Relaxed structures: Zr3Ru2Si4

One point defect at a time was put into Zr3Ru2Si4: Si vacancy (9-fold site); H interstitial. The perfect cell has 27 atoms. Its lattice was held, and the atoms relaxed.

Zr3Ru2Si4 (C2/m), relaxed in r2SCAN+rVV10:
{"group": "C2/m", "cell": {"a": 10.146, "b": 4.009, "c": 7.701, "beta": 110.33}, "sites": [["Ru", "4i", 0.1844, 0.5, 0.3563], ["Si", "4i", 0.0857, 0, 0.4052], ["Si", "4i", 0.2185, 0.5, 0.0703], ["Zr", "2a", 0, 0, 0], ["Zr", "4i", 0.1237, 0.5, 0.6963]]}

A neutral Si vacancy (9-fold site) in Zr3Ru2Si4 (C2/m), 27-atom cell, relaxed in r2SCAN:
26
Lattice="2.6953 0 -7.2277 5.0871 -6.0242 0.0161 -5.0871 -6.0242 -0.0161" pbc="T T T"
Si -0.413 -7.989 -6.713
Si 4.777 -6.024 -6.686
Si -0.413 -4.059 -6.713
Zr 0.613 -9.965 -5.03
Zr 0.664 -6.024 -5.022
Zr 0.613 -2.084 -5.03
Ru -1.568 -7.854 -4.647
Ru 3.655 -6.024 -4.632
Ru -1.568 -4.194 -4.647
Si 2.536 -8.079 -4.32
Si 2.536 -3.969 -4.32
Si 0.21 -8.039 -2.949
Si 5.312 -6.024 -2.888
Si 0.21 -4.01 -2.949
Ru 4.166 -8.041 -2.557
Ru 4.166 -4.007 -2.557
Ru -0.837 -6.024 -2.528
Zr 2.123 -10.1 -2.21
Zr 2.059 -6.024 -2.177
Zr 2.123 -1.949 -2.21
Si 3.021 -8.054 -0.503
Si -1.997 -6.024 -0.506
Si 3.021 -3.995 -0.503
Zr 5.035 -6.024 -0.061
Zr 0.004 -8.051 -0.017
Zr 0.004 -3.998 -0.017

A neutral Si vacancy (9-fold site) in Zr3Ru2Si4 (C2/m), 27-atom cell, relaxed in PBEsol:
26
Lattice="2.7068 0 -7.1873 5.0521 -5.9989 -0.0052 -5.0521 -5.9989 0.0052" pbc="T T T"
Si -0.385 -7.961 -6.658
Si 4.756 -5.999 -6.663
Si -0.385 -4.036 -6.658
Zr 0.628 -9.935 -4.991
Zr 0.692 -5.999 -4.992
Zr 0.628 -2.063 -4.991
Ru -1.553 -7.796 -4.613
Ru 3.648 -5.999 -4.608
Ru -1.553 -4.201 -4.613
Si 2.533 -8.052 -4.31
Si 2.533 -3.946 -4.31
Si 0.231 -8 -2.926
Si 5.322 -5.999 -2.886
Si 0.231 -3.997 -2.926
Ru 4.161 -8.002 -2.552
Ru 4.161 -3.996 -2.552
Ru -0.852 -5.999 -2.526
Zr 2.121 -10.041 -2.199
Zr 2.05 -5.999 -2.178
Zr 2.121 -1.957 -2.199
Si 3.007 -8.013 -0.51
Si -1.987 -5.999 -0.495
Si 3.007 -3.985 -0.51
Zr 5.006 -5.999 -0.066
Zr 0 -8.01 -0.02
Zr 0 -3.988 -0.02

A neutral Si vacancy (9-fold site) in Zr3Ru2Si4 (C2/m), 27-atom cell, relaxed in r2SCAN+rVV10:
26
Lattice="2.6929 0 -7.2148 5.073 -6.0141 0.0125 -5.073 -6.0141 -0.0125" pbc="T T T"
Si -0.407 -7.978 -6.698
Si 4.766 -6.014 -6.678
Si -0.407 -4.051 -6.698
Zr 0.614 -9.953 -5.019
Zr 0.667 -6.014 -5.011
Zr 0.614 -2.075 -5.019
Ru -1.565 -7.833 -4.638
Ru 3.647 -6.014 -4.625
Ru -1.565 -4.195 -4.638
Si 2.53 -8.068 -4.315
Si 2.53 -3.96 -4.315
Si 0.215 -8.024 -2.943
Si 5.305 -6.014 -2.885
Si 0.215 -4.004 -2.943
Ru 4.158 -8.028 -2.555
Ru 4.158 -4 -2.555
Ru -0.837 -6.014 -2.524
Zr 2.121 -10.083 -2.207
Zr 2.057 -6.014 -2.177
Zr 2.121 -1.946 -2.207
Si 3.012 -8.039 -0.504
Si -1.991 -6.014 -0.501
Si 3.012 -3.989 -0.504
Zr 5.021 -6.014 -0.06
Zr 0.004 -8.037 -0.017
Zr 0.004 -3.991 -0.017

A neutral H interstitial in Zr3Ru2Si4 (C2/m), 27-atom cell, relaxed in r2SCAN:
28
Lattice="2.6953 0 -7.2277 5.0871 -6.0242 0.0161 -5.0871 -6.0242 -0.0161" pbc="T T T"
Si -0.355 -8.034 -6.737
Si 4.84 -6.024 -6.733
Si -0.355 -4.014 -6.737
H 2.503 -6.024 -6.091
Zr 0.634 -10.029 -5.055
Zr 0.599 -6.024 -5.055
Zr 0.634 -2.02 -5.055
Ru -1.484 -8.034 -4.675
Ru 3.575 -6.024 -4.726
Ru -1.484 -4.014 -4.675
Si 2.459 -8.047 -4.26
Si -2.615 -6.024 -4.318
Si 2.459 -4.002 -4.26
Si 0.209 -8.032 -2.945
Si 5.315 -6.024 -2.942
Si 0.209 -4.016 -2.945
Ru 4.17 -8.024 -2.588
Ru -0.923 -6.024 -2.585
Ru 4.17 -4.025 -2.588
Zr 2.06 -10.04 -2.199
Zr 2.063 -6.024 -2.198
Zr 2.06 -2.009 -2.199
Si 3.065 -8.046 -0.519
Si -2.094 -6.024 -0.549
Si 3.065 -4.002 -0.519
Zr -0.006 -8.019 -0.017
Zr -5.077 -6.024 -0.032
Zr -0.006 -4.03 -0.017

A neutral H interstitial in Zr3Ru2Si4 (C2/m), 27-atom cell, relaxed in PBEsol:
28
Lattice="2.7068 0 -7.1873 5.0521 -5.9989 -0.0052 -5.0521 -5.9989 0.0052" pbc="T T T"
Si -0.33 -8.001 -6.687
Si 4.827 -5.999 -6.702
Si -0.33 -3.996 -6.687
H 2.493 -5.999 -6.081
Zr 0.647 -9.988 -5.016
Zr 0.612 -5.999 -5.016
Zr 0.647 -2.01 -5.016
Ru 3.573 -5.999 -4.7
Ru -1.458 -8.002 -4.635
Ru -1.458 -3.996 -4.635
Si 2.449 -8.009 -4.254
Si -2.591 -5.999 -4.289
Si 2.449 -3.988 -4.254
Si 0.232 -7.997 -2.912
Si 5.303 -5.999 -2.933
Si 0.232 -4.001 -2.912
Ru 4.158 -7.991 -2.585
Ru -0.904 -5.999 -2.564
Ru 4.158 -4.007 -2.585
Zr 2.061 -9.995 -2.196
Zr 2.063 -5.999 -2.196
Zr 2.061 -2.003 -2.196
Si 3.05 -8.012 -0.527
Si -2.074 -5.999 -0.537
Si 3.05 -3.986 -0.527
Zr -0.003 -7.983 -0.014
Zr -5.043 -5.999 -0.01
Zr -0.003 -4.015 -0.014

A neutral H interstitial in Zr3Ru2Si4 (C2/m), 27-atom cell, relaxed in r2SCAN+rVV10:
28
Lattice="2.6929 0 -7.2148 5.073 -6.0141 0.0125 -5.073 -6.0141 -0.0125" pbc="T T T"
Si -0.35 -8.02 -6.724
Si 4.831 -6.014 -6.723
Si -0.35 -4.008 -6.724
H 2.498 -6.014 -6.084
Zr 0.633 -10.011 -5.044
Zr 0.599 -6.014 -5.044
Zr 0.633 -2.017 -5.044
Ru -1.478 -8.021 -4.665
Ru 3.569 -6.014 -4.717
Ru -1.478 -4.007 -4.665
Si 2.452 -8.032 -4.256
Si -2.609 -6.014 -4.309
Si 2.452 -3.996 -4.256
Si 0.214 -8.018 -2.937
Si 5.306 -6.014 -2.938
Si 0.214 -4.01 -2.937
Ru 4.161 -8.01 -2.585
Ru -0.918 -6.014 -2.579
Ru 4.161 -4.018 -2.585
Zr 2.058 -10.023 -2.197
Zr 2.062 -6.014 -2.196
Zr 2.058 -2.006 -2.197
Si 3.057 -8.033 -0.519
Si -2.087 -6.014 -0.546
Si 3.057 -3.995 -0.519
Zr -0.005 -8.005 -0.016
Zr -5.063 -6.014 -0.029
Zr -0.005 -4.023 -0.016
